Computed properties of Au3Ni4In2 (C2/m)

This crystal was built from Au3Ag4In2 (C2/m) by replacing Ag by Ni.

Structure relaxed by PBEsol in our DFT code. Relaxed separately: the hybrid HSE06 (our DFT code), the machine-learned potential SevenNet-l3i5 and vdW-DF3-opt2 (Quantum ESPRESSO).

Computing times, on virtual CPUs of a shared AMD EPYC server
Method | k-points | One run
PBEsol (our DFT code) | 9×9×4 | 72 s on 1 CPU
vdW-DF3-opt2 (Quantum ESPRESSO) | 9×9×4 | not given
r2SCAN (our DFT code) | 9×9×4 | 48 s on 1 CPU
HSE06 (our DFT code) | 9×9×4 | 69 s on 8 CPUs
SevenNet-l3i5 | n/a | 1 s on 1 CPU
One run is the wall time to compute the 9-atom cell from scratch, at fixed geometry with those k-points, plus any analysis of its bands, orbitals and charges, which differs between methods.

The cell's proportions changed by 29% as it relaxed. PBEsol: This metal's shear constants change too much with the k-mesh or smearing to give. The properties listed below are for a state with no moment on Ni. HSE06 tends to make a metal's bands too wide and its moments too large, so a GGA is often nearer to measurement. vdW-DF3-opt2 is a nonlocal van der Waals functional of the third generation, whose exchange and kernel were fitted together to molecular dimers. The density of states is a broadened average over interpolated bands, and can be 20% or more from the value at the Fermi level itself.

Formation energy (eV/atom): PBEsol gives −0.072, HSE06 gives −0.061, SevenNet-l3i5 gives −0.079
Volume per atom (Å³): PBEsol gives 14.56, HSE06 gives 14.84, SevenNet-l3i5 gives 15.44, vdW-DF3-opt2 gives 14.87
Bulk modulus (GPa): PBEsol gives 168, SevenNet-l3i5 gives 150
Density of states at E_F (states/eV per atom): PBEsol gives 0.52, HSE06 gives 0.28, vdW-DF3-opt2 gives 0.51
Highest phonon at Γ (cm⁻¹): PBEsol gives 214, SevenNet-l3i5 gives 206

It has no band gap in PBEsol, and the states at the Fermi level are mainly Ni d. It has none in HSE06 either.

At 0 K, PBEsol finds no imaginary vibration at the zone centre.

data_Au3Ni4In2
_symmetry_space_group_name_H-M 'C2/m'
_symmetry_Int_Tables_number 12
_cell_length_a 7.977
_cell_length_b 4.087
_cell_length_c 8.131
_cell_angle_alpha 90
_cell_angle_beta 98.62
_cell_angle_gamma 90
loop_
_atom_site_label
_atom_site_fract_x
_atom_site_fract_y
_atom_site_fract_z
Ni1 0.0003 0 0.3309
Ni2 0.3328 0 0.1047
In1 0.6677 0 0.2176
Au1 0 0 0
Au2 0.336 0 0.4309